Relaxed structures: YWN3

In YWN3, a fraction x of the Y atoms was replaced by Lu. Every composition used one cell of 20 atoms with 4 of these sites, and the atoms and the lattice relaxed.

YWN3 (C2/c), relaxed in PBEsol (GPAW):
{"group": "C2/c", "cell": {"a": 10.9, "b": 9.325, "c": 6.185, "beta": 110.99}, "sites": [["N", "8f", 0.1096, 0.1111, 0.1516], ["N", "8f", 0.1346, 0.238, 0.65], ["N", "8f", 0.1406, 0.4955, 0.9498], ["W", "8f", 0.2096, 0.4086, 0.7353], ["Y", "4e", 0, 0.0883, 0.75], ["Y", "4e", 0, 0.2973, 0.25]]}

Y3LuW4N12 (C2), relaxed in PBEsol (GPAW):
{"group": "C2", "cell": {"a": 10.847, "b": 9.28, "c": 6.136, "beta": 110.57}, "sites": [["Lu", "2b", 0, 0.087, 0.5], ["N", "4c", 0.1085, 0.1114, 0.8954], ["N", "4c", 0.1089, 0.8903, 0.403], ["N", "4c", 0.1346, 0.2359, 0.4046], ["N", "4c", 0.1362, 0.7633, 0.9007], ["N", "4c", 0.1376, 0.5062, 0.2038], ["N", "4c", 0.1409, 0.4934, 0.706], ["W", "4c", 0.2096, 0.4076, 0.4883], ["W", "4c", 0.2102, 0.592, 0.9906], ["Y", "2a", 0, 0.2984, 0], ["Y", "2a", 0, 0.9132, 0], ["Y", "2b", 0, 0.7013, 0.5]]}

Y3LuW4N12 (C2), relaxed in r2SCAN (VASP):
{"group": "C2", "cell": {"a": 10.962, "b": 9.441, "c": 6.2, "beta": 110.9}, "sites": [["Lu", "2b", 0, 0.0885, 0.5], ["N", "4c", 0.1098, 0.11, 0.8966], ["N", "4c", 0.11, 0.8921, 0.4048], ["N", "4c", 0.1333, 0.2386, 0.4086], ["N", "4c", 0.1343, 0.7602, 0.905], ["N", "4c", 0.1397, 0.5, 0.1965], ["N", "4c", 0.1427, 0.4992, 0.6987], ["W", "4c", 0.2092, 0.4081, 0.485], ["W", "4c", 0.2096, 0.5913, 0.9871], ["Y", "2a", 0, 0.2948, 0], ["Y", "2a", 0, 0.9127, 0], ["Y", "2b", 0, 0.7052, 0.5]]}

YLuW2N6 (C2/c), relaxed in PBEsol (GPAW):
{"group": "C2/c", "cell": {"a": 11.12, "b": 9.328, "c": 6.226, "beta": 113.08}, "sites": [["Lu", "4e", 0, 0.286, 0.25], ["N", "8f", 0.1101, 0.1112, 0.1576], ["N", "8f", 0.1309, 0.2404, 0.6547], ["N", "8f", 0.1435, 0.4849, 0.4134], ["W", "8f", 0.2096, 0.4105, 0.7169], ["Y", "4e", 0, 0.0906, 0.75]]}

YLuW2N6 (C2/c), relaxed in r2SCAN (VASP):
{"group": "C2/c", "cell": {"a": 11.201, "b": 9.471, "c": 6.269, "beta": 113.04}, "sites": [["Lu", "4e", 0, 0.2839, 0.25], ["N", "8f", 0.1115, 0.1099, 0.1593], ["N", "8f", 0.129, 0.2436, 0.6555], ["N", "8f", 0.1449, 0.4817, 0.4097], ["W", "8f", 0.2089, 0.411, 0.7145], ["Y", "4e", 0, 0.0916, 0.75]]}

YLu3W4N12 (C2), relaxed in PBEsol (GPAW):
{"group": "C2", "cell": {"a": 11.08, "b": 9.308, "c": 6.184, "beta": 112.88}, "sites": [["Lu", "2a", 0, 0.2855, 0], ["Lu", "2b", 0, 0.0896, 0.5], ["Lu", "2b", 0, 0.7145, 0.5], ["N", "4c", 0.109, 0.111, 0.9018], ["N", "4c", 0.1094, 0.8908, 0.4091], ["N", "4c", 0.1307, 0.2387, 0.4112], ["N", "4c", 0.1319, 0.7605, 0.9075], ["N", "4c", 0.1413, 0.4838, 0.1641], ["N", "4c", 0.1438, 0.5155, 0.666], ["W", "4c", 0.2095, 0.4096, 0.469], ["W", "4c", 0.21, 0.5898, 0.9709], ["Y", "2a", 0, 0.9111, 0]]}

YLu3W4N12 (C2), relaxed in r2SCAN (VASP):
{"group": "C2", "cell": {"a": 11.157, "b": 9.438, "c": 6.228, "beta": 112.83}, "sites": [["Lu", "2a", 0, 0.284, 0], ["Lu", "2b", 0, 0.0908, 0.5], ["Lu", "2b", 0, 0.7162, 0.5], ["N", "4c", 0.1103, 0.11, 0.9029], ["N", "4c", 0.1106, 0.8921, 0.4107], ["N", "4c", 0.1293, 0.2414, 0.4115], ["N", "4c", 0.13, 0.7575, 0.9081], ["N", "4c", 0.1427, 0.4811, 0.1614], ["N", "4c", 0.1451, 0.518, 0.6633], ["W", "4c", 0.2089, 0.4098, 0.4671], ["W", "4c", 0.2093, 0.5894, 0.9688], ["Y", "2a", 0, 0.9104, 0]]}

LuWN3 (C2/c), relaxed in PBEsol (GPAW):
{"group": "C2/c", "cell": {"a": 11.045, "b": 9.29, "c": 6.142, "beta": 112.72}, "sites": [["Lu", "4e", 0, 0.088, 0.75], ["Lu", "4e", 0, 0.2849, 0.25], ["N", "8f", 0.1083, 0.1089, 0.1535], ["N", "8f", 0.1317, 0.238, 0.6644], ["N", "8f", 0.1417, 0.483, 0.4162], ["W", "8f", 0.21, 0.4094, 0.7228]]}

LuWN3 (C2/c), relaxed in r2SCAN (VASP):
{"group": "C2/c", "cell": {"a": 11.116, "b": 9.404, "c": 6.186, "beta": 112.64}, "sites": [["Lu", "4e", 0, 0.0888, 0.75], ["Lu", "4e", 0, 0.2836, 0.25], ["N", "8f", 0.1094, 0.1079, 0.1545], ["N", "8f", 0.1304, 0.2403, 0.6644], ["N", "8f", 0.143, 0.4812, 0.4145], ["W", "8f", 0.2094, 0.4096, 0.7213]]}
